Relaxed structures: Hg3Be4S3Te4

In Hg3Be4S3Te4, every Hg atom was replaced by Mg or Pb. Each began in the structure of Hg3Be4S3Te4, and the atoms and the lattice relaxed within its symmetry.

Mg3Be4S3Te4 (R3m), relaxed in PBEsol (VASP):
{"group": "R3m", "cell": {"a": 3.952, "c": 70.017}, "sites": [["Be", "3a", 0, 0, 0.0602], ["Be", "3a", 0, 0, 0.3557], ["Be", "3a", 0, 0, 0.6515], ["Be", "3a", 0, 0, 0.9387], ["Mg", "3a", 0, 0, 0.2181], ["Mg", "3a", 0, 0, 0.4926], ["Mg", "3a", 0, 0, 0.7789], ["S", "3a", 0, 0, 0.0306], ["S", "3a", 0, 0, 0.3261], ["S", "3a", 0, 0, 0.458], ["Te", "3a", 0, 0, 0.179], ["Te", "3a", 0, 0, 0.6169], ["Te", "3a", 0, 0, 0.7393], ["Te", "3a", 0, 0, 0.9043]]}

Pb3Be4S3Te4 (R3m), unstable to distortion according to a learned potential, relaxed in PBEsol (VASP):
{"group": "R3m", "cell": {"a": 3.791, "c": 84.973}, "sites": [["Be", "3a", 0, 0, 0.0534], ["Be", "3a", 0, 0, 0.3475], ["Be", "3a", 0, 0, 0.6495], ["Be", "3a", 0, 0, 0.9516], ["Pb", "3a", 0, 0, 0.2287], ["Pb", "3a", 0, 0, 0.5055], ["Pb", "3a", 0, 0, 0.7731], ["S", "3a", 0, 0, 0.5438], ["S", "3a", 0, 0, 0.6743], ["S", "3a", 0, 0, 0.9761], ["Te", "3a", 0, 0, 0.082], ["Te", "3a", 0, 0, 0.2726], ["Te", "3a", 0, 0, 0.3765], ["Te", "3a", 0, 0, 0.8154]]}

Pb3Be4S3Te4 (R3m), held on the lattice of Hg3Be4S3Te4, relaxed in r2SCAN (VASP):
{"group": "R3m", "cell": {"a": 4.023, "c": 71.905}, "sites": [["Be", "3a", 0, 0, 0.053], ["Be", "3a", 0, 0, 0.3531], ["Be", "3a", 0, 0, 0.6543], ["Be", "3a", 0, 0, 0.9475], ["Pb", "3a", 0, 0, 0.2243], ["Pb", "3a", 0, 0, 0.4923], ["Pb", "3a", 0, 0, 0.7704], ["S", "3a", 0, 0, 0.0251], ["S", "3a", 0, 0, 0.3254], ["S", "3a", 0, 0, 0.4551], ["Te", "3a", 0, 0, 0.1835], ["Te", "3a", 0, 0, 0.622], ["Te", "3a", 0, 0, 0.7286], ["Te", "3a", 0, 0, 0.9153]]}

Pb3Be4S3Te4 (R3m), held on the lattice of Hg3Be4S3Te4, relaxed in PBEsol (VASP):
{"group": "R3m", "cell": {"a": 3.978, "c": 71.52}, "sites": [["Be", "3a", 0, 0, 0.0528], ["Be", "3a", 0, 0, 0.3533], ["Be", "3a", 0, 0, 0.6547], ["Be", "3a", 0, 0, 0.9478], ["Pb", "3a", 0, 0, 0.2242], ["Pb", "3a", 0, 0, 0.4921], ["Pb", "3a", 0, 0, 0.7701], ["S", "3a", 0, 0, 0.0248], ["S", "3a", 0, 0, 0.3253], ["S", "3a", 0, 0, 0.4553], ["Te", "3a", 0, 0, 0.1835], ["Te", "3a", 0, 0, 0.6222], ["Te", "3a", 0, 0, 0.7284], ["Te", "3a", 0, 0, 0.9155]]}
